Relaxed structures: RuFe3C4

Shear strain was applied to RuFe3C4 between [11-20] and [1-100]. The strain is the decrease of the right angle between them, in hundredths of a radian. Indices refer to the conventional cell of the ordered crystal (R3). On the cubic axes of the simpler crystal in which Fe and Ru aren't told apart, [11-20] is of the type <110> and [1-100] is of the type <211>. Only the atoms relaxed in the strained cells.

RuFe3C4 (R3), +1.12% shear strain between [11-20] and [1-100], relaxed in PBEsol (GPAW):
8
Lattice="-0.019 -3.3962 -2.3462 -2.9317 1.6816 -2.3462 2.9507 1.7146 -2.3462" pbc="T T T"
C 0.003 0.002 -5.679
Fe -0.439 -1.419 -4.526
Fe 1.445 0.35 -4.527
Fe -1.016 1.074 -4.527
C 0.316 -1.417 -2.761
C -1.372 0.421 -2.762
C 1.068 0.994 -2.765
Ru -0.005 -0.004 -0.608

RuFe3C4 (R3), +2.25% shear strain between [11-20] and [1-100], relaxed in PBEsol (GPAW):
8
Lattice="-0.0382 -3.3962 -2.3462 -2.9221 1.665 -2.3462 2.9603 1.7312 -2.3462" pbc="T T T"
C 0.005 0.003 -5.678
Fe -0.451 -1.418 -4.526
Fe 1.446 0.36 -4.527
Fe -1.015 1.068 -4.527
C 0.31 -1.422 -2.759
C -1.36 0.414 -2.762
C 1.074 1.003 -2.767
Ru -0.01 -0.007 -0.607

RuFe3C4 (R3), +3.38% shear strain between [11-20] and [1-100], relaxed in PBEsol (GPAW):
8
Lattice="-0.0574 -3.3962 -2.3462 -2.9125 1.6484 -2.3462 2.9699 1.7478 -2.3462" pbc="T T T"
C 0.008 0.004 -5.678
Fe -0.463 -1.418 -4.525
Fe 1.447 0.37 -4.528
Fe -1.014 1.061 -4.528
C 0.305 -1.427 -2.757
C -1.347 0.407 -2.762
C 1.081 1.013 -2.769
Ru -0.015 -0.011 -0.607
